Relaxed structures: SrIrO4

Films of SrIrO4 with (001) faces were cut to different thicknesses. Each has the bulk's composition, and bare surfaces. Indices refer to the conventional cell of the ordered crystal (C2/c). The in-plane lattice was held at the bulk's, and all atoms relaxed.

The (001) surface of SrIrO4 (C2/c), 5.1 Å film, relaxed in r2SCAN (VASP):
12
Lattice="7.1347 0.0126 0 -2.0477 4.99 0 0 0 17.3452" pbc="T T F"
O 5.557 3.513 6.423
O 0.753 4.844 7.523
O 1.33 2.291 7.595
Ir -0.244 3.247 7.571
Sr 3.135 4.023 7.71
O 5.945 1.397 8.023
O -0.834 3.546 9.322
Sr 1.976 0.921 9.636
O 4.358 0.099 9.822
Ir 5.356 1.696 9.774
O 3.781 2.652 9.75
O -0.445 1.43 10.922

The (001) surface of SrIrO4 (C2/c), 5.1 Å film, relaxed in PBEsol (Quantum ESPRESSO):
12
Lattice="7.0234 0.0044 0 -2.0213 4.9258 0 0 0 17.3452" pbc="T T F"
O 5.445 3.478 6.43
O 0.751 4.789 7.526
O 1.318 2.248 7.58
Ir -0.251 3.205 7.57
Sr 3.078 3.964 7.724
O 5.831 1.382 8.015
O -0.805 3.489 9.33
Sr 1.948 0.908 9.621
O 4.275 0.082 9.819
Ir 5.277 1.666 9.775
O 3.709 2.624 9.765
O -0.418 1.393 10.916

The (001) surface of SrIrO4 (C2/c), 7.6 Å film, relaxed in r2SCAN (VASP):
18
Lattice="7.1347 0.0126 0 -2.0477 4.99 0 0 0 19.8914" pbc="T T F"
O -1.492 3.665 6.266
O 1.137 2.336 7.556
Ir -0.399 3.299 7.592
O 0.681 4.851 7.653
Sr 3.007 4.217 7.81
O 5.701 1.642 8.121
O -1.107 3.744 9.267
O 3.407 2.836 9.722
Sr 2.09 0.805 9.946
Ir 5.134 2.055 9.946
O 4.453 0.285 10.169
O -0.169 1.458 10.624
O 5.248 2.747 11.77
Sr 3.091 4.012 12.081
O 1.882 1.926 12.238
Ir 0.022 2.272 12.299
O 0.439 4.037 12.335
O -0.498 1.244 13.626

The (001) surface of SrIrO4 (C2/c), 7.6 Å film, relaxed in PBEsol (Quantum ESPRESSO):
18
Lattice="7.0234 0.0044 0 -2.0213 4.9258 0 0 0 19.8914" pbc="T T F"
O 5.423 3.772 6.329
O 1.076 2.377 7.406
Ir -0.446 3.33 7.576
O 0.644 4.868 7.653
Sr 2.933 4.185 7.789
O 5.562 1.671 8.088
O -1.048 3.702 9.303
O 3.365 2.828 9.71
Sr 2.102 0.811 9.946
Ir 5.077 2.032 9.946
O 4.417 0.263 10.181
O -0.131 1.467 10.588
O 5.168 2.629 11.803
Sr 3.042 3.919 12.102
O 1.893 1.825 12.238
Ir 0.037 2.154 12.316
O 0.45 3.901 12.485
O 6.546 1.037 13.562

The (001) surface of SrIrO4 (C2/c), 10.2 Å film, relaxed in r2SCAN (VASP):
24
Lattice="7.1347 0.0126 0 -2.0477 4.99 0 0 0 22.4375" pbc="T T F"
O -1.34 3.967 6.16
O 1.106 2.654 7.517
Ir -0.442 3.595 7.595
O 2.731 0.081 7.909
Sr 3.045 4.411 7.989
O 5.733 1.914 8.1
O -1.395 4.115 9.169
O 3.438 2.875 9.803
Ir 5.232 2.271 9.971
Sr 2.092 0.887 10.218
O 4.676 0.49 10.258
O -0.055 2.203 10.52
O 5.191 2.68 11.918
Sr 3.044 3.996 12.22
O 0.46 4.393 12.179
Ir -0.096 2.612 12.466
O 1.698 2.008 12.634
O 6.531 0.768 13.268
O -0.597 2.97 14.337
Sr 2.09 0.472 14.449
O 2.405 4.802 14.529
Ir 5.578 1.288 14.842
O 4.03 2.23 14.921
O 6.476 0.916 16.278

The (001) surface of SrIrO4 (C2/c), 10.2 Å film, relaxed in PBEsol (Quantum ESPRESSO):
24
Lattice="7.0234 0.0044 0 -2.0213 4.9258 0 0 0 22.4375" pbc="T T F"
O -1.52 4.062 6.247
O 1.037 2.739 7.33
Ir -0.497 3.648 7.585
O 2.641 0.19 7.905
Sr 2.944 4.386 7.967
O 5.617 1.942 8.108
O -1.364 4.088 9.217
O 3.333 2.847 9.776
Ir 5.132 2.27 9.968
O 4.58 0.483 10.224
Sr 2.085 0.856 10.279
O -0.052 2.121 10.555
O 5.102 2.691 11.882
Sr 2.965 3.957 12.159
O 0.471 4.329 12.214
Ir -0.082 2.542 12.47
O 1.717 1.965 12.662
O 6.415 0.725 13.221
O -0.566 2.87 14.329
Sr 2.107 0.426 14.47
O 2.41 4.623 14.532
Ir 5.547 1.164 14.852
O 4.014 2.074 15.107
O 6.57 0.75 16.19
